Relaxed structures from a DFT study of As on Si's site in RuSi (P213)

They can include metastable forms and reference structures, such as a clean host or a free molecule. Learned potentials proposed many of the starting structures, and made any amorphous part.

A periodic cell (AsRu36Si35, charge +1), relaxed in r2SCAN:
72
Lattice="0 -4.7051 -9.4102 -9.4102 0 4.7051 -4.7051 9.4102 0" pbc="T T T"
Ru -5.276 2.905 -7.624
Si -2.776 -2.761 -7.472
Si -5.117 -4.306 -6.646
Si -5.117 0.409 -6.649
Si -5.147 5.085 -6.632
Ru -7.61 -0.557 -6.495
Ru -2.913 -0.557 -6.491
Ru -7.621 4.148 -6.49
Ru -6.486 -2.923 -5.287
Ru -1.796 -2.914 -5.265
Ru -11.191 1.781 -5.266
Ru -6.489 1.802 -5.275
Si -9.026 -1.929 -5.146
Si -4.291 -1.94 -5.122
Si -8.992 2.76 -5.112
Si -4.293 2.77 -5.115
Si -11.351 -0.414 -4.296
Si -6.614 -0.378 -4.316
Si -1.941 -0.411 -4.289
Si -11.335 4.263 -4.319
Si -6.649 4.297 -4.287
Ru -4.138 5.281 -4.155
Ru -8.845 -4.147 -4.148
Ru -8.834 0.552 -4.139
Ru -4.139 0.569 -4.147
Ru -8.856 5.268 -4.133
Ru -9.992 -1.797 -2.916
Ru -5.264 -1.782 -2.917
Ru -9.973 2.899 -2.911
Ru -5.268 2.911 -2.916
Ru -5.278 7.613 -2.903
As -7.469 -2.755 -2.763
Si -12.178 1.936 -2.766
Si -7.469 1.943 -2.769
Si -2.767 1.948 -2.772
Si -7.478 6.647 -2.767
Si -9.826 0.406 -1.938
Si -5.11 0.423 -1.938
Si -9.793 5.086 -1.913
Si -5.115 5.114 -1.944
Ru -7.613 -0.553 -1.768
Ru -2.918 -0.557 -1.793
Ru -12.321 4.129 -1.781
Ru -7.605 4.139 -1.786
Ru -2.91 4.15 -1.792
Ru -11.194 1.784 -0.563
Ru -6.495 1.783 -0.564
Ru -1.796 1.784 -0.569
Ru -11.18 6.489 -0.559
Ru -6.495 6.49 -0.564
Si -9.024 -1.911 -0.379
Si -8.995 2.765 -0.409
Si -4.294 2.768 -0.414
Si -8.984 7.475 -0.402
Si -4.296 7.469 -0.413
Si -6.638 -0.404 0.43
Si -11.348 4.289 0.418
Si -6.638 4.293 0.412
Si -6.645 8.996 0.407
Ru -8.847 0.565 0.566
Ru -4.142 0.563 0.562
Ru -8.841 5.266 0.562
Ru -4.137 5.27 0.559
Ru -9.972 2.906 1.791
Ru -5.269 2.909 1.784
Ru -9.974 7.603 1.789
Si -7.472 1.947 1.933
Si -12.177 6.641 1.942
Si -7.475 6.65 1.934
Si -9.827 0.404 2.769
Si -9.82 5.11 2.766
Ru -12.32 8.844 2.913

A periodic cell (AsRu80Si79, charge +1), relaxed in r2SCAN:
160
Lattice="4.7051 9.4102 9.4102 9.4102 -4.7051 9.4102 4.7051 9.4102 -9.4102" pbc="T T T"
Ru 6.489 8.828 -6.487
Si 5.115 7.466 -5.119
Si 7.472 8.992 -4.288
Si 7.472 13.713 -4.27
Ru 5.27 5.27 -4.14
Ru 5.273 9.987 -4.148
Ru 4.142 7.63 -2.924
Ru 8.848 7.621 -2.918
Ru 8.847 12.32 -2.918
Si 6.645 6.645 -2.769
Si 6.644 11.348 -2.76
Si 4.294 5.123 -1.945
Si 8.996 5.117 -1.938
Si 8.999 9.819 -1.934
Si 8.997 14.525 -1.936
Ru 6.492 4.143 -1.787
Ru 11.201 8.844 -1.788
Ru 6.494 8.85 -1.793
Ru 2.921 1.784 -0.583
Ru 7.621 6.497 -0.567
Ru 12.32 6.49 -0.569
Ru 7.623 11.197 -0.564
Si 5.12 2.766 -0.421
Si 5.121 7.479 -0.416
Si 9.822 7.471 -0.415
Si 9.824 12.175 -0.413
Si 2.797 4.332 0.388
Si 7.474 4.296 0.41
Si 12.172 4.287 0.411
Si 7.471 8.998 0.412
Si 12.172 9.001 0.413
Si 7.469 13.7 0.415
Ru 0.561 0.559 0.564
Ru 5.272 5.275 0.561
Ru 9.973 5.268 0.565
Ru 5.27 9.972 0.565
Ru 9.975 9.974 0.566
Ru 9.974 14.676 0.566
Ru 4.146 2.936 1.787
Ru 8.845 2.919 1.786
Ru 4.139 7.622 1.789
Ru 8.845 7.622 1.787
Ru 13.533 7.627 1.784
Ru 8.845 12.325 1.787
Ru 8.841 17.025 1.784
As 1.944 1.945 1.943
Si 6.649 1.94 1.937
Si 6.646 6.649 1.936
Si 11.34 6.647 1.939
Si 6.644 11.348 1.938
Si 11.349 11.349 1.938
Si 11.35 16.045 1.939
Si 4.328 0.385 2.798
Si 4.302 5.137 2.769
Si 8.995 5.118 2.766
Si 13.669 5.087 2.779
Si 8.995 9.823 2.767
Si 13.695 9.825 2.767
Si 8.996 14.524 2.767
Ru 6.491 4.143 2.912
Ru 11.197 4.141 2.917
Ru 6.492 8.845 2.918
Ru 11.195 8.848 2.92
Ru 11.199 13.549 2.916
Ru 2.936 1.788 4.146
Ru 7.621 1.791 4.139
Ru 12.325 1.789 4.137
Ru 7.62 6.493 4.139
Ru 12.322 6.499 4.142
Ru 7.62 11.199 4.14
Ru 12.325 11.199 4.142
Ru 12.329 15.9 4.141
Si 5.138 2.768 4.303
Si 9.822 2.766 4.29
Si 5.117 7.471 4.291
Si 9.819 7.472 4.291
Si 14.5 7.502 4.329
Si 9.822 12.176 4.289
Si 14.524 12.179 4.294
Si 7.477 -0.412 5.122
Si 7.472 4.293 5.118
Si 12.171 4.296 5.12
Si 7.471 8.997 5.117
Si 12.169 9.001 5.125
Si 7.471 13.703 5.117
Si 12.175 13.701 5.119
Ru 5.275 0.559 5.274
Ru 9.974 0.563 5.27
Ru 5.267 5.265 5.27
Ru 9.972 5.268 5.27
Ru 5.269 9.971 5.272
Ru 9.973 9.974 5.273
Ru 14.674 9.975 5.278
Ru 14.679 14.676 5.273
Ru 8.848 -1.79 6.492
Ru 8.846 2.916 6.492
Ru 4.138 7.618 6.491
Ru 8.842 7.619 6.492
Ru 13.541 7.626 6.508
Ru 8.847 12.329 6.489
Ru 13.547 12.326 6.495
Si 6.643 -2.767 6.64
Si 6.649 1.937 6.646
Si 11.349 1.945 6.634
Si 6.643 6.638 6.641
Si 11.34 6.645 6.649
Si 6.646 11.35 6.634
Si 16.052 11.35 6.647
Si 11.347 11.351 6.644
Si 9 0.414 7.469
Si 8.996 5.115 7.471
Si 13.702 5.123 7.47
Si 8.997 9.819 7.468
Si 13.699 9.826 7.48
Ru 11.204 -0.562 7.62
Ru 6.493 4.138 7.623
Ru 11.197 4.144 7.62
Ru 6.489 8.839 7.616
Ru 11.192 8.847 7.631
Ru 15.904 8.844 7.623
Ru 15.901 13.548 7.622
Ru 7.628 1.786 8.846
Ru 12.33 1.804 8.835
Ru 7.62 6.49 8.846
Ru 12.324 6.493 8.849
Ru 12.32 11.2 8.85
Ru 17.03 11.196 8.845
Si 9.792 -1.928 8.963
Si 9.827 2.765 8.996
Si 5.114 7.466 8.992
Si 9.823 7.465 8.999
Si 14.527 7.471 8.999
Si 14.524 12.175 8.995
Si 7.471 4.288 9.824
Si 12.176 4.294 9.823
Si 7.482 8.964 9.793
Si 12.173 8.997 9.83
Ru 9.987 0.555 9.979
Ru 9.974 5.265 9.977
Ru 9.965 9.976 9.99
Ru 14.677 9.973 9.976
Ru 8.848 2.911 11.198
Ru 8.847 7.617 11.202
Ru 13.553 7.62 11.198
Si 11.348 1.944 11.348
Si 11.353 6.636 11.348
Si 16.05 11.347 11.347
Si 8.996 5.113 12.177
Si 13.703 5.117 12.177
Si 13.704 9.822 12.178
Ru 11.197 -0.558 12.347
Ru 11.197 4.139 12.33
Ru 11.212 8.838 12.331
Ru 15.904 8.845 12.327
Ru 12.32 1.786 13.552
Ru 12.328 6.49 13.552
Si 9.828 7.464 13.703
Si 14.529 7.469 13.699
Si 12.175 4.29 14.53
Si 13.697 5.112 16.879

A periodic cell (AsRu36Si35, charge +1), relaxed in HSE06:
72
Lattice="0 -4.7051 -9.4102 -9.4102 0 4.7051 -4.7051 9.4102 0" pbc="T T T"
Ru -5.283 2.924 -7.634
Si -2.772 -2.757 -7.469
Si -5.113 0.408 -6.652
Si -5.112 -4.306 -6.649
Si -5.146 5.085 -6.633
Ru -7.622 -0.571 -6.486
Ru -2.926 -0.571 -6.483
Ru -7.633 4.135 -6.479
Ru -6.477 -2.937 -5.296
Ru -1.786 -2.924 -5.276
Ru -11.178 1.773 -5.279
Ru -6.481 1.789 -5.285
Si -9.026 -1.932 -5.144
Si -4.294 -1.944 -5.12
Si -8.993 2.755 -5.109
Si -4.297 2.763 -5.11
Si -11.357 -0.408 -4.302
Si -6.619 -0.376 -4.323
Si -1.946 -0.408 -4.297
Si -11.338 4.263 -4.324
Si -6.652 4.299 -4.291
Ru -8.835 -4.136 -4.134
Ru -8.824 0.563 -4.125
Ru -4.13 0.576 -4.131
Ru -8.843 5.28 -4.121
Ru -4.127 5.287 -4.138
Ru -9.999 -1.781 -2.932
Ru -5.278 -1.769 -2.928
Ru -9.98 2.914 -2.922
Ru -5.278 2.925 -2.926
Ru -5.285 7.63 -2.916
As -7.467 -2.756 -2.763
Si -12.172 1.939 -2.762
Si -7.465 1.945 -2.763
Si -2.763 1.949 -2.768
Si -7.472 6.651 -2.762
Si -9.825 0.405 -1.94
Si -5.107 0.421 -1.938
Si -9.787 5.083 -1.916
Si -5.113 5.114 -1.943
Ru -7.629 -0.573 -1.762
Ru -2.929 -0.57 -1.784
Ru -12.339 4.118 -1.774
Ru -7.619 4.125 -1.775
Ru -2.923 4.134 -1.783
Ru -11.185 1.775 -0.572
Ru -6.487 1.772 -0.573
Ru -1.78 1.777 -0.578
Ru -11.171 6.481 -0.575
Ru -6.486 6.482 -0.576
Si -9.028 -1.918 -0.375
Si -8.999 2.759 -0.404
Si -4.297 2.763 -0.409
Si -8.985 7.47 -0.399
Si -4.3 7.465 -0.41
Si -6.642 -0.402 0.424
Si -11.352 4.29 0.41
Si -6.642 4.296 0.407
Si -6.649 8.999 0.401
Ru -8.835 0.571 0.579
Ru -4.13 0.57 0.574
Ru -8.831 5.276 0.574
Ru -4.128 5.281 0.572
Ru -9.982 2.923 1.781
Ru -5.278 2.924 1.775
Ru -9.981 7.619 1.777
Si -7.467 1.949 1.936
Si -12.172 6.644 1.946
Si -7.469 6.654 1.938
Si -9.822 0.403 2.767
Si -9.815 5.11 2.763
Ru -12.331 8.83 2.924

A periodic cell (AsRu36Si35, net moment 1 μB), relaxed in HSE06:
72
Lattice="0 -4.7051 -9.4102 -9.4102 0 4.7051 -4.7051 9.4102 0" pbc="T T T"
Ru -5.289 2.921 -7.642
Si -2.764 -2.748 -7.485
Si -5.109 -4.311 -6.654
Si -5.123 0.403 -6.658
Si -5.135 5.091 -6.645
Ru -7.63 -0.587 -6.479
Ru -2.943 -0.562 -6.48
Ru -7.631 4.132 -6.483
Ru -6.472 -2.948 -5.303
Ru -1.793 -2.929 -5.283
Ru -11.18 1.775 -5.275
Ru -6.482 1.785 -5.292
Si -9.053 -1.961 -5.136
Si -4.294 -1.953 -5.128
Si -8.993 2.752 -5.112
Si -4.3 2.758 -5.115
Si -11.363 -0.416 -4.301
Si -6.625 -0.382 -4.321
Si -1.951 -0.41 -4.297
Si -11.333 4.249 -4.338
Si -6.648 4.298 -4.299
Ru -4.128 5.294 -4.154
Ru -8.794 -4.177 -4.136
Ru -8.826 0.566 -4.128
Ru -4.134 0.576 -4.13
Ru -8.843 5.269 -4.126
Ru -10.006 -1.755 -2.911
Ru -5.281 -1.781 -2.938
Ru -9.982 2.909 -2.921
Ru -5.278 2.923 -2.927
Ru -5.289 7.625 -2.922
As -7.478 -2.758 -2.765
Si -12.175 1.935 -2.757
Si -7.465 1.939 -2.763
Si -2.776 1.958 -2.772
Si -7.476 6.643 -2.769
Si -5.116 5.12 -1.955
Si -9.822 0.402 -1.941
Si -5.11 0.415 -1.939
Si -9.792 5.077 -1.919
Ru -7.597 -0.564 -1.764
Ru -2.939 -0.594 -1.789
Ru -12.33 4.109 -1.757
Ru -7.619 4.123 -1.778
Ru -2.931 4.167 -1.79
Ru -11.182 1.767 -0.571
Ru -6.484 1.782 -0.569
Ru -1.825 1.764 -0.615
Ru -11.168 6.478 -0.576
Ru -6.486 6.477 -0.58
Si -9.033 -1.909 -0.389
Si -8.997 2.755 -0.402
Si -4.284 2.76 -0.417
Si -8.984 7.461 -0.401
Si -4.298 7.471 -0.415
Si -6.637 -0.404 0.422
Si -11.352 4.293 0.416
Si -6.638 4.29 0.405
Si -6.646 9.003 0.387
Ru -8.838 0.565 0.572
Ru -4.133 0.565 0.572
Ru -8.828 5.267 0.574
Ru -4.13 5.285 0.569
Ru -9.986 2.916 1.777
Ru -5.276 2.919 1.773
Ru -9.977 7.609 1.775
Si -7.466 1.94 1.933
Si -12.173 6.635 1.943
Si -7.471 6.651 1.933
Si -9.821 0.396 2.778
Si -9.819 5.101 2.767
Ru -12.33 8.821 2.896

A periodic cell (AsRu36Si35, charge +1), relaxed in DD-RSH-CAM:
72
Lattice="0 -4.7051 -9.4102 -9.4102 0 4.7051 -4.7051 9.4102 0" pbc="T T T"
Ru -5.279 2.913 -7.629
Si -2.774 -2.76 -7.47
Si -5.116 -4.305 -6.647
Si -5.116 0.409 -6.65
Si -5.146 5.085 -6.633
Ru -7.616 -0.564 -6.491
Ru -2.919 -0.564 -6.488
Ru -7.627 4.141 -6.486
Ru -6.483 -2.928 -5.292
Ru -1.792 -2.919 -5.269
Ru -11.188 1.777 -5.27
Ru -6.485 1.797 -5.28
Si -9.028 -1.931 -5.144
Si -4.293 -1.942 -5.12
Si -8.994 2.758 -5.111
Si -4.295 2.768 -5.113
Si -11.352 -0.413 -4.299
Si -6.616 -0.377 -4.319
Si -1.943 -0.41 -4.293
Si -11.337 4.264 -4.323
Si -6.651 4.298 -4.29
Ru -8.84 -4.143 -4.142
Ru -8.829 0.556 -4.133
Ru -4.134 0.574 -4.141
Ru -8.851 5.273 -4.127
Ru -4.133 5.285 -4.149
Ru -9.995 -1.79 -2.921
Ru -5.267 -1.774 -2.922
Ru -9.976 2.906 -2.916
Ru -5.271 2.919 -2.921
Ru -5.281 7.621 -2.908
As -7.466 -2.754 -2.762
Si -12.175 1.937 -2.763
Si -7.467 1.943 -2.767
Si -2.765 1.949 -2.77
Si -7.475 6.648 -2.764
Si -9.825 0.406 -1.939
Si -5.108 0.423 -1.938
Si -9.791 5.086 -1.914
Si -5.114 5.115 -1.944
Ru -7.619 -0.56 -1.765
Ru -2.924 -0.564 -1.79
Ru -12.327 4.122 -1.778
Ru -7.611 4.132 -1.782
Ru -2.915 4.143 -1.789
Ru -11.19 1.78 -0.567
Ru -6.492 1.778 -0.568
Ru -1.792 1.779 -0.573
Ru -11.177 6.484 -0.563
Ru -6.491 6.485 -0.569
Si -9.026 -1.912 -0.378
Si -8.997 2.763 -0.407
Si -4.296 2.766 -0.413
Si -8.986 7.473 -0.4
Si -4.298 7.467 -0.411
Si -6.64 -0.403 0.427
Si -11.35 4.29 0.415
Si -6.64 4.294 0.409
Si -6.647 8.997 0.404
Ru -8.842 0.569 0.572
Ru -4.136 0.567 0.568
Ru -8.836 5.27 0.568
Ru -4.132 5.274 0.565
Ru -9.975 2.914 1.786
Ru -5.272 2.916 1.779
Ru -9.977 7.611 1.785
Si -7.469 1.948 1.935
Si -12.175 6.642 1.944
Si -7.472 6.651 1.936
Si -9.825 0.404 2.769
Si -9.818 5.11 2.765
Ru -12.326 8.836 2.917

A periodic cell (AsRu36Si35, net moment 1 μB), relaxed in DD-RSH-CAM:
72
Lattice="0 -4.7051 -9.4102 -9.4102 0 4.7051 -4.7051 9.4102 0" pbc="T T T"
Ru -5.292 2.913 -7.637
Si -2.78 -2.757 -7.476
Si -5.115 -4.313 -6.654
Si -5.119 0.406 -6.657
Si -5.141 5.086 -6.638
Ru -7.617 -0.575 -6.492
Ru -2.925 -0.56 -6.489
Ru -7.627 4.138 -6.486
Ru -6.477 -2.938 -5.297
Ru -1.801 -2.921 -5.276
Ru -11.18 1.778 -5.271
Ru -6.486 1.789 -5.286
Si -4.287 -1.95 -5.126
Si -9.04 -1.939 -5.147
Si -8.987 2.751 -5.111
Si -4.299 2.765 -5.118
Si -11.357 -0.41 -4.304
Si -6.617 -0.384 -4.325
Si -1.945 -0.409 -4.296
Si -11.336 4.254 -4.325
Si -6.649 4.295 -4.293
Ru -4.138 5.296 -4.159
Ru -8.825 -4.151 -4.148
Ru -8.828 0.552 -4.137
Ru -4.131 0.574 -4.142
Ru -8.849 5.264 -4.127
Ru -10.012 -1.783 -2.926
Ru -5.264 -1.78 -2.938
Ru -9.974 2.899 -2.919
Ru -5.282 2.904 -2.93
Ru -5.288 7.619 -2.914
As -7.465 -2.76 -2.765
Si -12.175 1.936 -2.764
Si -7.466 1.933 -2.764
Si -2.774 1.957 -2.771
Si -7.481 6.647 -2.768
Si -5.114 5.108 -1.956
Si -9.825 0.4 -1.94
Si -5.113 0.418 -1.944
Si -9.792 5.075 -1.915
Ru -7.621 -0.564 -1.77
Ru -2.926 -0.571 -1.788
Ru -12.326 4.117 -1.774
Ru -7.616 4.123 -1.784
Ru -2.917 4.156 -1.783
Ru -11.189 1.772 -0.57
Ru -6.485 1.778 -0.563
Ru -1.804 1.771 -0.587
Ru -11.163 6.482 -0.565
Ru -6.493 6.478 -0.58
Si -9.032 -1.912 -0.384
Si -8.998 2.754 -0.402
Si -4.289 2.759 -0.419
Si -8.98 7.464 -0.403
Si -4.303 7.466 -0.416
Si -6.644 -0.41 0.42
Si -11.355 4.291 0.412
Si -6.638 4.286 0.402
Si -6.647 8.997 0.398
Ru -8.844 0.559 0.58
Ru -4.137 0.561 0.567
Ru -8.831 5.261 0.566
Ru -4.134 5.28 0.564
Ru -9.985 2.919 1.784
Ru -5.272 2.912 1.777
Ru -9.976 7.605 1.779
Si -7.467 1.942 1.93
Si -12.171 6.635 1.94
Si -7.477 6.649 1.934
Si -9.824 0.4 2.772
Si -9.817 5.106 2.764
Ru -12.325 8.833 2.913
